Mn3OsSi3 (Pnma)

The starting structure is that of Sc3RhSi3 (Pnma), with Sc replaced by Mn, and Rh replaced by Os.

VASP relaxed the atoms and the lattice in PBE, with PBE PAW potentials (Si, Mn_pv, Os), a 520 eV cutoff, Gaussian smearing of 0.1 eV and 3×8×3 k-points along the computed cell's own vectors. The spins are collinear and spin–orbit coupling is left out, so no moment has an orbital part. An atom's moment is the part within a sphere round it, so the atoms' moments needn't add up to the cell's. In a test, such moments on V to Ni lay typically 0.2 to 0.4 μB from measured ordered moments. In a test, a search of spin orders like the one below ended with antiparallel spins for three in four known antiferromagnets, and with parallel ones for seven in eight ferromagnets.

Computing times, on virtual CPUs of a shared server
Method | k-points | Work | Runs | Total CPU time
PBE (VASP) | 3×8×3 | 1 cell of 28 atoms, relaxed | 6 | 7.2 h
A total includes any relaxation, mostly from another method's geometry, and further runs for band edges, spin states, other properties or references, whose cells and meshes can differ.

The PBE formation energy is against the pure elements, each relaxed by the same method, and has no fitted corrections. In a test on known compounds, such values lay typically 0.05 eV per atom from measured enthalpies, and over 0.18 in one case of ten. It doesn't show whether the crystal is stable against other compounds.

The crystal is orthorhombic (Pnma). Its 28-atom cell in JSON:
{"lattice_angstrom": [[10.6689, 0.0, 0.0], [0.0, 3.622, 0.0], [0.0, 0.0, 9.8387]], "species": ["Si", "Si", "Si", "Si", "Si", "Si", "Si", "Si", "Si", "Si", "Si", "Si", "Mn", "Mn", "Mn", "Mn", "Mn", "Mn", "Mn", "Mn", "Mn", "Mn", "Mn", "Mn", "Os", "Os", "Os", "Os"], "fractional": [[0.3374, 0.25, 0.5201], [0.8374, 0.25, 0.9799], [0.6626, 0.75, 0.4799], [0.1626, 0.75, 0.0201], [0.3443, 0.25, 0.7568], [0.8443, 0.25, 0.7432], [0.6557, 0.75, 0.2432], [0.1557, 0.75, 0.2568], [0.0509, 0.25, 0.6644], [0.5509, 0.25, 0.8356], [0.9491, 0.75, 0.3356], [0.4491, 0.75, 0.1644], [0.5299, 0.25, 0.3557], [0.0299, 0.25, 0.1443], [0.4701, 0.75, 0.6443], [0.9701, 0.75, 0.8557], [0.099, 0.25, 0.4251], [0.599, 0.25, 0.0749], [0.901, 0.75, 0.5749], [0.401, 0.75, 0.9251], [0.2929, 0.25, 0.1394], [0.7929, 0.25, 0.3606], [0.7071, 0.75, 0.8606], [0.2071, 0.75, 0.6394], [0.1615, 0.25, 0.8765], [0.6615, 0.25, 0.6235], [0.8385, 0.75, 0.1235], [0.3385, 0.75, 0.3765]]}

Spin moments in μB, in the same order of atoms:
PBE: −0.06 −0.06 −0.06 −0.06 −0.06 −0.06 −0.06 −0.06 −0.09 −0.09 −0.09 −0.09 2.66 2.66 2.66 2.66 2.68 2.68 2.68 2.68 2.78 2.78 2.78 2.78 0.06 0.06 0.06 0.06

Net spin moment of the 28-atom cell: PBE gives 31.71 μB
Formation energy: PBE gives −0.127 eV/atom
Volume: PBE gives 13.58 Å³ per atom

In PBE the state given has parallel spins, and no gap or one of under 0.1 eV. Its spins started with sizes of 4 μB on Mn. The crystal was first relaxed from a start with parallel spins, and two other patterns of signs were then tried at that geometry. The first state is the one given. The nearest other had antiparallel spins that don't cancel, with a net moment of 26.62 μB for this cell, and lay 9 meV per atom of Mn above it. So small a difference leaves the true order open. The relaxation kept the symmetry of the atoms and their starting spins. Any distortions of under 0.02 Å were then averaged out.